Relaxed structures: LaGeBi2

In LaGeBi2, every Ge atom was replaced by Si or Pb. Each began in the structure of LaGeBi2, and the atoms and the lattice relaxed within its symmetry.

LaGeBi2 (P4/mmm), relaxed in PBEsol (GPAW):
{"group": "P4/mmm", "cell": {"a": 4.712, "c": 4.893}, "sites": [["Bi", "2e", 0, 0.5, 0.5], ["Ge", "1c", 0.5, 0.5, 0], ["La", "1a", 0, 0, 0]]}

LaGeBi2 (P4/mmm), relaxed in LDA (VASP):
{"group": "P4/mmm", "cell": {"a": 4.686, "c": 4.859}, "sites": [["Bi", "2e", 0, 0.5, 0.5], ["Ge", "1c", 0.5, 0.5, 0], ["La", "1a", 0, 0, 0]]}

LaGeBi2 (P4/mmm), relaxed in r2SCAN+rVV10 (VASP):
{"group": "P4/mmm", "cell": {"a": 4.734, "c": 5.0}, "sites": [["Bi", "2e", 0, 0.5, 0.5], ["Ge", "1c", 0.5, 0.5, 0], ["La", "1a", 0, 0, 0]]}

LaGeBi2 (P4/mmm), relaxed in MS-PBEl (VASP):
{"group": "P4/mmm", "cell": {"a": 4.747, "c": 4.926}, "sites": [["Bi", "2e", 0, 0.5, 0.5], ["Ge", "1c", 0.5, 0.5, 0], ["La", "1a", 0, 0, 0]]}

LaGeBi2 (P4/mmm), relaxed in HSE06 (VASP):
{"group": "P4/mmm", "cell": {"a": 4.769, "c": 4.913}, "sites": [["Bi", "2e", 0, 0.5, 0.5], ["Ge", "1c", 0.5, 0.5, 0], ["La", "1a", 0, 0, 0]]}

LaSiBi2 (P4/mmm), unstable to distortion according to a learned potential, relaxed in PBEsol (GPAW):
{"group": "P4/mmm", "cell": {"a": 4.668, "c": 4.892}, "sites": [["Bi", "2e", 0, 0.5, 0.5], ["La", "1a", 0, 0, 0], ["Si", "1c", 0.5, 0.5, 0]]}

LaSiBi2 (P4/mmm), unstable to distortion according to a learned potential, relaxed in r2SCAN+rVV10 (VASP):
{"group": "P4/mmm", "cell": {"a": 4.698, "c": 4.993}, "sites": [["Bi", "2e", 0, 0.5, 0.5], ["La", "1a", 0, 0, 0], ["Si", "1c", 0.5, 0.5, 0]]}

LaSiBi2 (P4/mmm), unstable to distortion according to a learned potential, relaxed in MS-PBEl (VASP):
{"group": "P4/mmm", "cell": {"a": 4.666, "c": 5.039}, "sites": [["Bi", "2e", 0, 0.5, 0.5], ["La", "1a", 0, 0, 0], ["Si", "1c", 0.5, 0.5, 0]]}

LaSiBi2 (P4/mmm), unstable to distortion according to a learned potential, relaxed in HSE06 (VASP):
{"group": "P4/mmm", "cell": {"a": 4.706, "c": 4.943}, "sites": [["Bi", "2e", 0, 0.5, 0.5], ["La", "1a", 0, 0, 0], ["Si", "1c", 0.5, 0.5, 0]]}

LaPbBi2 (P4/mmm), relaxed in r2SCAN (VASP):
{"group": "P4/mmm", "cell": {"a": 5.156, "c": 4.694}, "sites": [["Bi", "2e", 0, 0.5, 0.5], ["La", "1a", 0, 0, 0], ["Pb", "1c", 0.5, 0.5, 0]]}

LaPbBi2 (P4/mmm), relaxed in PBEsol (GPAW):
{"group": "P4/mmm", "cell": {"a": 5.044, "c": 4.687}, "sites": [["Bi", "2e", 0, 0.5, 0.5], ["La", "1a", 0, 0, 0], ["Pb", "1c", 0.5, 0.5, 0]]}

LaPbBi2 (P4/mmm), relaxed in LDA (VASP):
{"group": "P4/mmm", "cell": {"a": 5.011, "c": 4.659}, "sites": [["Bi", "2e", 0, 0.5, 0.5], ["La", "1a", 0, 0, 0], ["Pb", "1c", 0.5, 0.5, 0]]}

LaPbBi2 (P4/mmm), relaxed in r2SCAN+rVV10 (VASP):
{"group": "P4/mmm", "cell": {"a": 5.121, "c": 4.687}, "sites": [["Bi", "2e", 0, 0.5, 0.5], ["La", "1a", 0, 0, 0], ["Pb", "1c", 0.5, 0.5, 0]]}

LaPbBi2 (P4/mmm), relaxed in MS-PBEl (VASP):
{"group": "P4/mmm", "cell": {"a": 5.077, "c": 4.748}, "sites": [["Bi", "2e", 0, 0.5, 0.5], ["La", "1a", 0, 0, 0], ["Pb", "1c", 0.5, 0.5, 0]]}

LaPbBi2 (P4/mmm), relaxed in HSE06 (VASP):
{"group": "P4/mmm", "cell": {"a": 5.156, "c": 4.65}, "sites": [["Bi", "2e", 0, 0.5, 0.5], ["La", "1a", 0, 0, 0], ["Pb", "1c", 0.5, 0.5, 0]]}

LaSiBi2 (P4/mmm), held on the lattice of LaGeBi2, relaxed in r2SCAN (VASP):
{"group": "P4/mmm", "cell": {"a": 4.749, "c": 5.029}, "sites": [["Bi", "2e", 0, 0.5, 0.5], ["La", "1a", 0, 0, 0], ["Si", "1c", 0.5, 0.5, 0]]}

LaSiBi2 (P4/mmm), held on the lattice of LaGeBi2, relaxed in PBEsol (GPAW):
{"group": "P4/mmm", "cell": {"a": 4.712, "c": 4.893}, "sites": [["Bi", "2e", 0, 0.5, 0.5], ["La", "1a", 0, 0, 0], ["Si", "1c", 0.5, 0.5, 0]]}

LaSiBi2 (P4/mmm), held on the lattice of LaGeBi2, relaxed in r2SCAN+rVV10 (VASP):
{"group": "P4/mmm", "cell": {"a": 4.734, "c": 5.0}, "sites": [["Bi", "2e", 0, 0.5, 0.5], ["La", "1a", 0, 0, 0], ["Si", "1c", 0.5, 0.5, 0]]}

LaSiBi2 (P4/mmm), held on the lattice of LaGeBi2, relaxed in MS-PBEl (VASP):
{"group": "P4/mmm", "cell": {"a": 4.747, "c": 4.926}, "sites": [["Bi", "2e", 0, 0.5, 0.5], ["La", "1a", 0, 0, 0], ["Si", "1c", 0.5, 0.5, 0]]}

LaSiBi2 (P4/mmm), held on the lattice of LaGeBi2, relaxed in HSE06 (VASP):
{"group": "P4/mmm", "cell": {"a": 4.769, "c": 4.912}, "sites": [["Bi", "2e", 0, 0.5, 0.5], ["La", "1a", 0, 0, 0], ["Si", "1c", 0.5, 0.5, 0]]}
